Monoclinic Sn2Ge6Se5Te3 from first principles

The starting structure is that of GeSe (Pnma), with 3/8 of the Se replaced by Te and 1/4 of the Ge replaced by Sn in one ordered arrangement.

How was it computed?
We optimised the atoms and lattice with plane-wave rVV10 in our DFT code, keeping the symmetry. We then ran the hybrid HSE06@PBE (GPAW) and r2SCAN+rVV10 (our DFT code) on the result.

Computing times, on virtual CPUs of a shared Intel Xeon (Granite Rapids) server
Method | k-points | One run
rVV10 (our DFT code) | 3×7×3 | 2.5 min on 4 CPUs
r2SCAN+rVV10 (our DFT code) | 3×7×3 | 2.5 min on 2 CPUs
HSE06@PBE (GPAW) | 2×4×2 | not given
One run is the wall time to compute the 16-atom cell from scratch, at fixed geometry with those k-points, plus any analysis of its bands, orbitals and charges, which differs between methods.

The HSE06@PBE k-mesh misses a band edge, which was reached by a step of 0.43 eV along the rVV10 bands. Spin-orbit coupling is left out of the properties listed below, though the crystal holds Te. In r2SCAN+rVV10, the conduction edge lies off the points of symmetry and was only roughly located, which at times puts the electron mass 10% or more off. The geometry comes from the rVV10 functional, which tends to make lattice constants too large, by up to about 3%.

Where are the atoms?
The crystal is monoclinic (Pm). Its primitive cell in extended XYZ format, in Å:
16
Lattice="8.9943 0 -0.0265 0 4.1626 0 -0.0314 0 11.8993" pbc="T T T"
Ge 0.469 2.081 1.596
Ge 2.782 0 4.527
Ge 5.199 2.081 1.594
Ge 8.389 0 10.053
Ge 7.364 0 4.229
Ge 6.12 2.081 7.586
Se 8.655 0 7.455
Se 6.663 2.081 10.152
Se 6.891 0 1.643
Se 4.402 0 7.722
Se 0.059 2.081 4.179
Sn 4.098 0 10.496
Sn 1.602 2.081 7.285
Te 1.924 2.081 10.294
Te 2.384 0 1.771
Te 4.701 2.081 4.399

What does the calculation predict?
Property | Method and value
Band gap (eV) | rVV10 gives 0.56, HSE06@PBE gives 0.89, r2SCAN+rVV10 gives 0.70
Formation energy (eV/atom) | rVV10 gives −0.234
Volume per atom (Å³) | rVV10 gives 27.84
Harmonic-mean electron mass (m_e) | r2SCAN+rVV10 gives 0.304

In rVV10 the gap is nearly direct; the valence edge is mainly Se p and Te p.